Relaxed structures: Sr4RuIrO8

Biaxial strain was applied to Sr4RuIrO8 in the (010) plane. Positive strain is tensile. Indices refer to the conventional cell of the ordered crystal (C2/m). On the tetragonal axes of the simpler crystal in which Ru and Ir aren't told apart, (010) is of the type {100}. The atoms and the rest of the lattice relaxed, so that the only stress is the imposed one.

Sr4RuIrO8 (C2/m), -1% biaxial strain in the (010) plane, spin-polarized, relaxed in PBEsol (VASP):
{"group": "C2/m", "cell": {"a": 13.079, "b": 3.912, "c": 7.67, "beta": 107.07}, "sites": [["Ir", "2c", 0, 0, 0.5], ["O", "2b", 0, 0.5, 0], ["O", "2d", 0, 0.5, 0.5], ["O", "4i", 0.0004, 0, 0.2488], ["O", "4i", 0.1631, 0, 0.0812], ["O", "4i", 0.1637, 0, 0.5823], ["Ru", "2a", 0, 0, 0], ["Sr", "4i", 0.1462, 0.5, 0.8244], ["Sr", "4i", 0.1464, 0.5, 0.3219]]}

Sr4RuIrO8 (C2/m), -2% biaxial strain in the (010) plane, spin-polarized, relaxed in PBEsol (VASP):
{"group": "C2/m", "cell": {"a": 12.946, "b": 3.947, "c": 7.592, "beta": 107.07}, "sites": [["Ir", "2c", 0, 0, 0.5], ["O", "2b", 0, 0.5, 0], ["O", "2d", 0, 0.5, 0.5], ["O", "4i", 0.0003, 0, 0.2485], ["O", "4i", 0.1637, 0, 0.0814], ["O", "4i", 0.1645, 0, 0.5827], ["Ru", "2a", 0, 0, 0], ["Sr", "4i", 0.1462, 0.5, 0.8241], ["Sr", "4i", 0.1462, 0.5, 0.3221]]}

Sr4RuIrO8 (C2/m), -3% biaxial strain in the (010) plane, spin-polarized, relaxed in PBEsol (VASP):
{"group": "C2/m", "cell": {"a": 12.814, "b": 3.977, "c": 7.515, "beta": 107.07}, "sites": [["Ir", "2c", 0, 0, 0.5], ["O", "2b", 0, 0.5, 0], ["O", "2d", 0, 0.5, 0.5], ["O", "4i", 0.0003, 0, 0.2485], ["O", "4i", 0.1645, 0, 0.0818], ["O", "4i", 0.1653, 0, 0.5831], ["Ru", "2a", 0, 0, 0], ["Sr", "4i", 0.146, 0.5, 0.3221], ["Sr", "4i", 0.1461, 0.5, 0.824]]}

Sr4RuIrO8 (C2/m), -3% biaxial strain in the (010) plane, other dimensions held, spin-polarized, relaxed in PBEsol (VASP):
{"group": "C2/m", "cell": {"a": 12.814, "b": 3.877, "c": 7.515, "beta": 107.07}, "sites": [["Ir", "2c", 0, 0, 0.5], ["O", "2b", 0, 0.5, 0], ["O", "2d", 0, 0.5, 0.5], ["O", "4i", 0.0001, 0, 0.2485], ["O", "4i", 0.1647, 0, 0.0823], ["O", "4i", 0.1652, 0, 0.5827], ["Ru", "2a", 0, 0, 0], ["Sr", "4i", 0.1463, 0.5, 0.8245], ["Sr", "4i", 0.1463, 0.5, 0.3219]]}
